Relaxed structures: Fe2PtNi9

Biaxial strain was applied to Fe2PtNi9 in the (001) plane. Positive strain is tensile. The atoms and the rest of the lattice relaxed, so that the only stress is the imposed one.

Fe2PtNi9 (P4/mmm), +1% biaxial strain in the (001) plane, spin-polarized, relaxed in PBEsol (Quantum ESPRESSO):
{"group": "P4/mmm", "cell": {"a": 3.567, "c": 10.411}, "sites": [["Fe", "2g", 0, 0, 0.1638], ["Ni", "1d", 0.5, 0.5, 0.5], ["Ni", "2f", 0, 0.5, 0], ["Ni", "2h", 0.5, 0.5, 0.1623], ["Ni", "4i", 0, 0.5, 0.3236], ["Pt", "1b", 0, 0, 0.5]]}

Fe2PtNi9 (P4/mmm), +2% biaxial strain in the (001) plane, spin-polarized, relaxed in PBEsol (Quantum ESPRESSO):
{"group": "P4/mmm", "cell": {"a": 3.602, "c": 10.285}, "sites": [["Fe", "2g", 0, 0, 0.1638], ["Ni", "1d", 0.5, 0.5, 0.5], ["Ni", "2f", 0, 0.5, 0], ["Ni", "2h", 0.5, 0.5, 0.1623], ["Ni", "4i", 0, 0.5, 0.3236], ["Pt", "1b", 0, 0, 0.5]]}

Fe2PtNi9 (P4/mmm), +3% biaxial strain in the (001) plane, spin-polarized, relaxed in PBEsol (Quantum ESPRESSO):
{"group": "P4/mmm", "cell": {"a": 3.638, "c": 10.152}, "sites": [["Fe", "2g", 0, 0, 0.1638], ["Ni", "1d", 0.5, 0.5, 0.5], ["Ni", "2f", 0, 0.5, 0], ["Ni", "2h", 0.5, 0.5, 0.1623], ["Ni", "4i", 0, 0.5, 0.3234], ["Pt", "1b", 0, 0, 0.5]]}

Fe2PtNi9 (P4/mmm), +3% biaxial strain in the (001) plane, other dimensions held, spin-polarized, relaxed in PBEsol (Quantum ESPRESSO):
{"group": "P4/mmm", "cell": {"a": 3.638, "c": 10.536}, "sites": [["Fe", "2g", 0, 0, 0.1642], ["Ni", "1d", 0.5, 0.5, 0.5], ["Ni", "2f", 0, 0.5, 0], ["Ni", "2h", 0.5, 0.5, 0.1625], ["Ni", "4i", 0, 0.5, 0.324], ["Pt", "1b", 0, 0, 0.5]]}
